Crystal record: VMoSe3Te (Cm)

This crystal was derived from VPtSe3Te (Cm; itself made from PtSe2 by substitution) by replacing Pt by Mo.

r2SCAN+D3(BJ): meta-GGA DFT (VASP), gave the structure
rev-vdW-DF2: plane-wave DFT (VASP), relaxed for itself

Computing times, on virtual CPUs of a shared Intel Xeon server
Method | k-points | One run
r2SCAN+D3(BJ) (VASP) | 10×7×10 | not given
rev-vdW-DF2 (VASP) | 10×7×10 | not given
OFR2 (VASP) | 10×7×10 | not given
PBEsol+DMFT (w2dynamics) | 10×6×10 | 15 min on 8 CPUs
One run is the wall time to compute the 6-atom cell from scratch, at fixed geometry with those k-points, plus any analysis of its bands, orbitals and charges, which differs between methods. DMFT's k-points and times are for primitive cells, which can have fewer atoms, and one run covers its bands and all the iterations of its loop.

The density of states is a broadened average over interpolated bands, and can be 20% or more from the value at the Fermi level itself.

data_VMoSe3Te
_symmetry_space_group_name_H-M 'Cm'
_symmetry_Int_Tables_number 8
_cell_length_a 13.622
_cell_length_b 3.336
_cell_length_c 6.123
_cell_angle_alpha 90
_cell_angle_beta 113.92
_cell_angle_gamma 90
loop_
_atom_site_label
_atom_site_fract_x
_atom_site_fract_y
_atom_site_fract_z
V1 0.9978 0 0.0622
Se1 0.5995 0 0.9195
Se2 0.3624 0 0.0418
Se3 0.148 0 0.4559
Te1 0.8806 0 0.5752
Mo1 0.5117 0 0.4454

Method | Formation energy (eV/atom) | Volume per atom (Å³) | Density of states at E_F (states/eV per atom)
r2SCAN+D3(BJ) | −0.609 | 21.20 | 0.44
rev-vdW-DF2 | −0.552 | 21.25 | 0.47

It has no band gap in r2SCAN+D3(BJ), and the states at the Fermi level are mainly V d, Mo d and Se p. Dynamical mean-field theory (PBEsol+DMFT in w2dynamics; U = 3.2 eV and J = 0.53 eV on Mo d; U = 4.9 eV and J = 0.64 eV on V d; a static U of 3 eV on Se p and 2 eV on Te p) describes the paramagnet at 600 K. Such results depend on U and J, and some true Mott insulators stay metals. The paramagnet is a Fermi liquid. It has a mass enhancement of 1.2 and no large unscreened d moment.